Relaxed structures: InN

Films of InN with (11-20) faces were cut to different thicknesses. Each has the bulk's composition, and bare surfaces. The in-plane lattice was held at the bulk's, and all atoms relaxed.

The (11-20) surface of InN (P63mc), 5.3 Å film, relaxed in PBE (Quantum ESPRESSO):
12
Lattice="5.7781 0 0 0 6.1917 0 0 0 16.5577" pbc="T T F"
N 3.64 1.086 6.447
N 0.751 5.106 6.447
In 5.696 0.834 6.647
In 2.807 5.357 6.647
N 0.764 2.05 8.279
In 2.955 2.091 8.279
In 0.066 4.101 8.279
N 3.653 4.142 8.279
In 5.696 0.834 9.911
In 2.807 5.357 9.911
N 3.64 1.086 10.11
N 0.751 5.106 10.11

The (11-20) surface of InN (P63mc), 7.1 Å film, relaxed in PBE (Quantum ESPRESSO):
16
Lattice="5.7781 0 0 0 6.1917 0 0 0 18.3366" pbc="T T F"
N 3.635 1.067 6.447
N 0.746 5.124 6.447
In 5.686 0.839 6.703
In 2.797 5.352 6.703
In 2.931 2.09 8.205
In 0.042 4.102 8.205
N 0.749 2.054 8.277
N 3.638 4.137 8.277
In 0.042 1.006 10.132
N 3.638 1.041 10.06
N 0.749 5.15 10.06
In 2.931 5.185 10.132
In 2.797 2.257 11.633
In 5.686 3.935 11.633
N 0.746 2.029 11.889
N 3.635 4.163 11.889
